Crystal record: YNbPdZn (Pm)

YNbPdZn was derived from YNbNiZn (Pm; itself made from CuZr by substitution) by replacing Ni by Pd.

Method
The geometry is from PBE (VASP, 450 eV cutoff) under symmetry constraints.

Computing times, on virtual CPUs of a shared server
Method | k-points | One run
PBE (VASP) | 12×9×8 | 4.1 min on 1 CPU
One run is the wall time to compute the 4-atom cell from scratch, at fixed geometry with those k-points, plus any analysis of its bands, orbitals and charges, which differs between methods.

A machine-learned potential finds that this structure, once disturbed, distorts and gains at least 124 meV per atom. The density of states is a broadened average over interpolated bands, and can be 20% or more from the value at the Fermi level itself. The Fermi velocity is from interpolated bands, which at times puts it 10 to 20% too low.

Properties
Property | PBE
Formation energy (eV/atom) | −0.188
Volume per atom (Å³) | 19.11
Density of states at E_F (states/eV per atom) | 1.01
Mean Fermi velocity (10⁵ m/s) | 1.8

It has no band gap in PBE. The machine-learned potential SevenNet-l3i5 has no result, as it relaxes the parent to another structure.

Structure
The crystal is monoclinic, Pm (No. 6), with a = 3.190 Å, b = 4.537 Å, c = 5.417 Å, β = 102.8°. Its sites are Pd 1a (0.977, 0, 0.346); Zn 1b (0.052, 1/2, 0.640); Y 1a (0.630, 0, 0.824); Nb 1b (0.341, 1/2, 0.190).